Relaxed structures: HfZrC2

One point defect at a time was put into HfZrC2: C vacancy (next to 5 Hf and 1 Zr); C vacancy (next to 1 Hf and 5 Zr); Zr-on-Hf antisite. The perfect cell has 32 atoms. Its lattice was held, and the atoms relaxed.

A neutral C vacancy (next to 5 Hf and 1 Zr) in HfZrC2 (P4/nmm), 32-atom cell, relaxed in PBEsol (VASP):
{"group": "I4mm", "cell": {"a": 6.56, "c": 18.552}, "sites": [["C", "2a", 0, 0, 0.4351], ["C", "2a", 0, 0, 0.6885], ["C", "2a", 0, 0, 0.9377], ["C", "4b", 0, 0.5, 0.1884], ["C", "4b", 0, 0.5, 0.4365], ["C", "8c", 0.2491, 0.2491, 0.3109], ["C", "8c", 0.2492, 0.2492, 0.0641], ["Hf", "2a", 0, 0, 0.3159], ["Hf", "2a", 0, 0, 0.8139], ["Hf", "4b", 0, 0.5, 0.3116], ["Hf", "8c", 0.2422, 0.2422, 0.6881], ["Zr", "2a", 0, 0, 0.0591], ["Zr", "2a", 0, 0, 0.5611], ["Zr", "4b", 0, 0.5, 0.0634], ["Zr", "8c", 0.25, 0.25, 0.437]]}

A neutral C vacancy (next to 1 Hf and 5 Zr) in HfZrC2 (P4/nmm), 32-atom cell, relaxed in PBEsol (VASP):
{"group": "I4mm", "cell": {"a": 6.56, "c": 18.552}, "sites": [["C", "2a", 0, 0, 0.0624], ["C", "2a", 0, 0, 0.5606], ["C", "2a", 0, 0, 0.8135], ["C", "4b", 0, 0.5, 0.0616], ["C", "4b", 0, 0.5, 0.3134], ["C", "8c", 0.2491, 0.2491, 0.4379], ["C", "8c", 0.2492, 0.2492, 0.187], ["Hf", "2a", 0, 0, 0.4424], ["Hf", "2a", 0, 0, 0.9394], ["Hf", "4b", 0, 0.5, 0.4378], ["Hf", "8c", 0.25, 0.25, 0.562], ["Zr", "2a", 0, 0, 0.1825], ["Zr", "2a", 0, 0, 0.6856], ["Zr", "4b", 0, 0.5, 0.1871], ["Zr", "8c", 0.2437, 0.2437, 0.8131]]}

A neutral Zr-on-Hf antisite in HfZrC2 (P4/nmm), 32-atom cell, relaxed in PBEsol (VASP):
{"group": "I4mm", "cell": {"a": 6.56, "c": 18.552}, "sites": [["C", "2a", 0, 0, 0.1877], ["C", "2a", 0, 0, 0.4373], ["C", "2a", 0, 0, 0.6884], ["C", "2a", 0, 0, 0.9366], ["C", "4b", 0, 0.5, 0.1884], ["C", "4b", 0, 0.5, 0.4366], ["C", "8c", 0.2487, 0.2487, 0.8116], ["C", "8c", 0.25, 0.25, 0.0635], ["Hf", "2a", 0, 0, 0.8119], ["Hf", "4b", 0, 0.5, 0.3119], ["Hf", "8c", 0.2499, 0.2499, 0.6879], ["Zr", "2a", 0, 0, 0.0629], ["Zr", "2a", 0, 0, 0.3119], ["Zr", "2a", 0, 0, 0.5633], ["Zr", "4b", 0, 0.5, 0.0631], ["Zr", "8c", 0.2499, 0.2499, 0.937]]}
